Relaxed structures: Y5ScNi2Zn4

Biaxial strain was applied to Y5ScNi2Zn4 in the (001) plane. Positive strain is tensile. Indices refer to the conventional cell of the ordered crystal (C2/m). The atoms and the rest of the lattice relaxed, so that the only stress is the imposed one.

Y5ScNi2Zn4 (C2/m), relaxed in HSE12s:
{"group": "C2/m", "cell": {"a": 10.048, "b": 6.965, "c": 7.692, "beta": 109.07}, "sites": [["Ni", "4e", 0.25, 0.25, 0], ["Sc", "2b", 0, 0.5, 0], ["Y", "2a", 0, 0, 0], ["Y", "4i", 0.171, 0.5, 0.6977], ["Y", "4i", 0.1752, 0, 0.6876], ["Zn", "8j", 0.0862, 0.2569, 0.3458]]}

Y5ScNi2Zn4 (C2/m), +1% biaxial strain in the (001) plane, relaxed in r2SCAN:
{"group": "C2/m", "cell": {"a": 10.017, "b": 7.001, "c": 7.601, "beta": 109.2}, "sites": [["Ni", "4e", 0.25, 0.25, 0], ["Sc", "2b", 0, 0.5, 0], ["Y", "2a", 0, 0, 0], ["Y", "4i", 0.1709, 0.5, 0.6923], ["Y", "4i", 0.1727, 0, 0.6826], ["Zn", "8j", 0.0847, 0.2596, 0.3399]]}

Y5ScNi2Zn4 (C2/m), +1% biaxial strain in the (001) plane, relaxed in PBEsol:
{"group": "C2/m", "cell": {"a": 9.897, "b": 6.926, "c": 7.517, "beta": 109.17}, "sites": [["Ni", "4e", 0.25, 0.25, 0], ["Sc", "2b", 0, 0.5, 0], ["Y", "2a", 0, 0, 0], ["Y", "4i", 0.1709, 0.5, 0.6924], ["Y", "4i", 0.1726, 0, 0.6837], ["Zn", "8j", 0.0857, 0.2587, 0.3418]]}

Y5ScNi2Zn4 (C2/m), +1% biaxial strain in the (001) plane, relaxed in HSE06:
{"group": "C2/m", "cell": {"a": 10.107, "b": 7.026, "c": 7.633, "beta": 109.31}, "sites": [["Ni", "4e", 0.25, 0.25, 0], ["Sc", "2b", 0, 0.5, 0], ["Y", "2a", 0, 0, 0], ["Y", "4i", 0.1711, 0.5, 0.6965], ["Y", "4i", 0.1744, 0, 0.6857], ["Zn", "8j", 0.0855, 0.259, 0.3434]]}

Y5ScNi2Zn4 (C2/m), +1% biaxial strain in the (001) plane, relaxed in HSE12s:
{"group": "C2/m", "cell": {"a": 10.152, "b": 7.034, "c": 7.651, "beta": 109.37}, "sites": [["Ni", "4e", 0.25, 0.25, 0], ["Sc", "2b", 0, 0.5, 0], ["Y", "2a", 0, 0, 0], ["Y", "4i", 0.171, 0.5, 0.6983], ["Y", "4i", 0.1753, 0, 0.6875], ["Zn", "8j", 0.0859, 0.2576, 0.3447]]}

Y5ScNi2Zn4 (C2/m), +2% biaxial strain in the (001) plane, relaxed in r2SCAN:
{"group": "C2/m", "cell": {"a": 10.116, "b": 7.071, "c": 7.563, "beta": 109.49}, "sites": [["Ni", "4e", 0.25, 0.25, 0], ["Sc", "2b", 0, 0.5, 0], ["Y", "2a", 0, 0, 0], ["Y", "4i", 0.1705, 0.5, 0.6929], ["Y", "4i", 0.1732, 0, 0.6829], ["Zn", "8j", 0.0847, 0.2593, 0.3393]]}

Y5ScNi2Zn4 (C2/m), +2% biaxial strain in the (001) plane, relaxed in PBEsol:
{"group": "C2/m", "cell": {"a": 9.995, "b": 6.995, "c": 7.475, "beta": 109.45}, "sites": [["Ni", "4e", 0.25, 0.25, 0], ["Sc", "2b", 0, 0.5, 0], ["Y", "2a", 0, 0, 0], ["Y", "4i", 0.1706, 0.5, 0.6928], ["Y", "4i", 0.1729, 0, 0.6839], ["Zn", "8j", 0.0856, 0.2588, 0.341]]}

Y5ScNi2Zn4 (C2/m), +2% biaxial strain in the (001) plane, relaxed in HSE06:
{"group": "C2/m", "cell": {"a": 10.207, "b": 7.096, "c": 7.596, "beta": 109.59}, "sites": [["Ni", "4e", 0.25, 0.25, 0], ["Sc", "2b", 0, 0.5, 0], ["Y", "2a", 0, 0, 0], ["Y", "4i", 0.1709, 0.5, 0.6972], ["Y", "4i", 0.1748, 0, 0.686], ["Zn", "8j", 0.0852, 0.259, 0.3427]]}

Y5ScNi2Zn4 (C2/m), +2% biaxial strain in the (001) plane, relaxed in HSE12s:
{"group": "C2/m", "cell": {"a": 10.252, "b": 7.103, "c": 7.615, "beta": 109.65}, "sites": [["Ni", "4e", 0.25, 0.25, 0], ["Sc", "2b", 0, 0.5, 0], ["Y", "2a", 0, 0, 0], ["Y", "4i", 0.171, 0.5, 0.699], ["Y", "4i", 0.1756, 0, 0.6877], ["Zn", "8j", 0.0856, 0.2579, 0.3439]]}

Y5ScNi2Zn4 (C2/m), +3% biaxial strain in the (001) plane, relaxed in r2SCAN:
{"group": "C2/m", "cell": {"a": 10.215, "b": 7.14, "c": 7.524, "beta": 109.78}, "sites": [["Ni", "4e", 0.25, 0.25, 0], ["Sc", "2b", 0, 0.5, 0], ["Y", "2a", 0, 0, 0], ["Y", "4i", 0.1702, 0.5, 0.6936], ["Y", "4i", 0.1736, 0, 0.6833], ["Zn", "8j", 0.0847, 0.2592, 0.3388]]}

Y5ScNi2Zn4 (C2/m), +3% biaxial strain in the (001) plane, relaxed in PBEsol:
{"group": "C2/m", "cell": {"a": 10.093, "b": 7.064, "c": 7.435, "beta": 109.73}, "sites": [["Ni", "4e", 0.25, 0.25, 0], ["Sc", "2b", 0, 0.5, 0], ["Y", "2a", 0, 0, 0], ["Y", "4i", 0.1704, 0.5, 0.6934], ["Y", "4i", 0.1732, 0, 0.6843], ["Zn", "8j", 0.0855, 0.2588, 0.3403]]}

Y5ScNi2Zn4 (C2/m), +3% biaxial strain in the (001) plane, relaxed in HSE06:
{"group": "C2/m", "cell": {"a": 10.307, "b": 7.166, "c": 7.561, "beta": 109.89}, "sites": [["Ni", "4e", 0.25, 0.25, 0], ["Sc", "2b", 0, 0.5, 0], ["Y", "2a", 0, 0, 0], ["Y", "4i", 0.1707, 0.5, 0.6979], ["Y", "4i", 0.1753, 0, 0.6864], ["Zn", "8j", 0.0851, 0.259, 0.342]]}

Y5ScNi2Zn4 (C2/m), +3% biaxial strain in the (001) plane, relaxed in HSE12s:
{"group": "C2/m", "cell": {"a": 10.353, "b": 7.173, "c": 7.579, "beta": 109.94}, "sites": [["Ni", "4e", 0.25, 0.25, 0], ["Sc", "2b", 0, 0.5, 0], ["Y", "2a", 0, 0, 0], ["Y", "4i", 0.1708, 0.5, 0.6998], ["Y", "4i", 0.176, 0, 0.6881], ["Zn", "8j", 0.0854, 0.2582, 0.3432]]}

Y5ScNi2Zn4 (C2/m), +3% biaxial strain in the (001) plane, other dimensions held, relaxed in r2SCAN:
{"group": "C2/m", "cell": {"a": 10.215, "b": 7.14, "c": 7.667, "beta": 109.41}, "sites": [["Ni", "4e", 0.25, 0.25, 0], ["Sc", "2b", 0, 0.5, 0], ["Y", "2a", 0, 0, 0], ["Y", "4i", 0.1701, 0.5, 0.6934], ["Y", "4i", 0.174, 0, 0.6836], ["Zn", "8j", 0.0845, 0.2586, 0.3391]]}

Y5ScNi2Zn4 (C2/m), +3% biaxial strain in the (001) plane, other dimensions held, relaxed in PBEsol:
{"group": "C2/m", "cell": {"a": 10.093, "b": 7.064, "c": 7.584, "beta": 109.41}, "sites": [["Ni", "4e", 0.25, 0.25, 0], ["Sc", "2b", 0, 0.5, 0], ["Y", "2a", 0, 0, 0], ["Y", "4i", 0.1702, 0.5, 0.6933], ["Y", "4i", 0.1736, 0, 0.6847], ["Zn", "8j", 0.0856, 0.258, 0.341]]}

Y5ScNi2Zn4 (C2/m), +3% biaxial strain in the (001) plane, other dimensions held, relaxed in HSE06:
{"group": "C2/m", "cell": {"a": 10.307, "b": 7.166, "c": 7.698, "beta": 109.53}, "sites": [["Ni", "4e", 0.25, 0.25, 0], ["Sc", "2b", 0, 0.5, 0], ["Y", "2a", 0, 0, 0], ["Y", "4i", 0.1705, 0.5, 0.6978], ["Y", "4i", 0.1756, 0, 0.6869], ["Zn", "8j", 0.0851, 0.2582, 0.3425]]}

Y5ScNi2Zn4 (C2/m), +3% biaxial strain in the (001) plane, other dimensions held, relaxed in HSE12s:
{"group": "C2/m", "cell": {"a": 10.353, "b": 7.173, "c": 7.717, "beta": 109.6}, "sites": [["Ni", "4e", 0.25, 0.25, 0], ["Sc", "2b", 0, 0.5, 0], ["Y", "2a", 0, 0, 0], ["Y", "4i", 0.1706, 0.5, 0.6997], ["Y", "4i", 0.1764, 0, 0.6887], ["Zn", "8j", 0.0855, 0.2572, 0.3438]]}
